Relaxed structures: Ga2TeSe

Biaxial strain was applied to Ga2TeSe in the (0001) plane. Positive strain is tensile. The atoms and the rest of the lattice relaxed, so that the only stress is the imposed one.

Ga2TeSe (P3m1), -2.4% biaxial strain in the (0001) plane, relaxed in PBE+D3(BJ) (GPAW):
{"group": "P3m1", "cell": {"a": 3.843, "c": 32.884}, "sites": [["Ga", "1a", 0, 0, 0.0367], ["Ga", "1a", 0, 0, 0.4625], ["Ga", "1a", 0, 0, 0.5365], ["Ga", "1a", 0, 0, 0.9624], ["Ga", "1b", "1/3", "2/3", 0.2132], ["Ga", "1b", "1/3", "2/3", 0.2875], ["Ga", "1c", "2/3", "1/3", 0.713], ["Ga", "1c", "2/3", "1/3", 0.7876], ["Se", "1a", 0, 0, 0.3227], ["Se", "1a", 0, 0, 0.6779], ["Se", "1a", 0, 0, 0.8227], ["Se", "1b", "1/3", "2/3", 0.072], ["Te", "1a", 0, 0, 0.1709], ["Te", "1b", "1/3", "2/3", 0.9201], ["Te", "1c", "2/3", "1/3", 0.4203], ["Te", "1c", "2/3", "1/3", 0.5789]]}

Ga2TeSe (P3m1), -1.2% biaxial strain in the (0001) plane, relaxed in PBE+D3(BJ) (GPAW):
{"group": "P3m1", "cell": {"a": 3.89, "c": 32.651}, "sites": [["Ga", "1a", 0, 0, 0.0369], ["Ga", "1a", 0, 0, 0.4622], ["Ga", "1a", 0, 0, 0.5368], ["Ga", "1a", 0, 0, 0.962], ["Ga", "1b", "1/3", "2/3", 0.213], ["Ga", "1b", "1/3", "2/3", 0.2879], ["Ga", "1c", "2/3", "1/3", 0.7127], ["Ga", "1c", "2/3", "1/3", 0.7879], ["Se", "1a", 0, 0, 0.3227], ["Se", "1a", 0, 0, 0.6781], ["Se", "1a", 0, 0, 0.8226], ["Se", "1b", "1/3", "2/3", 0.0717], ["Te", "1a", 0, 0, 0.1712], ["Te", "1b", "1/3", "2/3", 0.9202], ["Te", "1c", "2/3", "1/3", 0.4204], ["Te", "1c", "2/3", "1/3", 0.5788]]}

Ga2TeSe (P3m1), +1.2% biaxial strain in the (0001) plane, relaxed in PBE+D3(BJ) (GPAW):
{"group": "P3m1", "cell": {"a": 3.985, "c": 32.118}, "sites": [["Ga", "1a", 0, 0, 0.0374], ["Ga", "1a", 0, 0, 0.4615], ["Ga", "1a", 0, 0, 0.5376], ["Ga", "1a", 0, 0, 0.961], ["Ga", "1b", "1/3", "2/3", 0.2126], ["Ga", "1b", "1/3", "2/3", 0.2889], ["Ga", "1c", "2/3", "1/3", 0.712], ["Ga", "1c", "2/3", "1/3", 0.7887], ["Se", "1a", 0, 0, 0.3227], ["Se", "1a", 0, 0, 0.6784], ["Se", "1a", 0, 0, 0.8223], ["Se", "1b", "1/3", "2/3", 0.0712], ["Te", "1a", 0, 0, 0.1716], ["Te", "1b", "1/3", "2/3", 0.92], ["Te", "1c", "2/3", "1/3", 0.4204], ["Te", "1c", "2/3", "1/3", 0.5787]]}

Ga2TeSe (P3m1), +2.4% biaxial strain in the (0001) plane, relaxed in PBE+D3(BJ) (GPAW):
{"group": "P3m1", "cell": {"a": 4.032, "c": 31.848}, "sites": [["Ga", "1a", 0, 0, 0.0378], ["Ga", "1a", 0, 0, 0.4609], ["Ga", "1a", 0, 0, 0.5377], ["Ga", "1a", 0, 0, 0.9607], ["Ga", "1b", "1/3", "2/3", 0.2123], ["Ga", "1b", "1/3", "2/3", 0.2893], ["Ga", "1c", "2/3", "1/3", 0.7118], ["Ga", "1c", "2/3", "1/3", 0.7892], ["Se", "1a", 0, 0, 0.3226], ["Se", "1a", 0, 0, 0.6787], ["Se", "1a", 0, 0, 0.8224], ["Se", "1b", "1/3", "2/3", 0.0711], ["Te", "1a", 0, 0, 0.1716], ["Te", "1b", "1/3", "2/3", 0.92], ["Te", "1c", "2/3", "1/3", 0.4202], ["Te", "1c", "2/3", "1/3", 0.5785]]}

Ga2TeSe (P3m1), +2.4% biaxial strain in the (0001) plane, other dimensions held, relaxed in PBE+D3(BJ) (GPAW):
{"group": "P3m1", "cell": {"a": 4.032, "c": 32.401}, "sites": [["Ga", "1a", 0, 0, 0.0372], ["Ga", "1a", 0, 0, 0.4616], ["Ga", "1a", 0, 0, 0.5373], ["Ga", "1a", 0, 0, 0.9612], ["Ga", "1b", "1/3", "2/3", 0.2128], ["Ga", "1b", "1/3", "2/3", 0.2887], ["Ga", "1c", "2/3", "1/3", 0.7123], ["Ga", "1c", "2/3", "1/3", 0.7886], ["Se", "1a", 0, 0, 0.3217], ["Se", "1a", 0, 0, 0.6795], ["Se", "1a", 0, 0, 0.8214], ["Se", "1b", "1/3", "2/3", 0.0701], ["Te", "1a", 0, 0, 0.1726], ["Te", "1b", "1/3", "2/3", 0.9211], ["Te", "1c", "2/3", "1/3", 0.4214], ["Te", "1c", "2/3", "1/3", 0.5776]]}
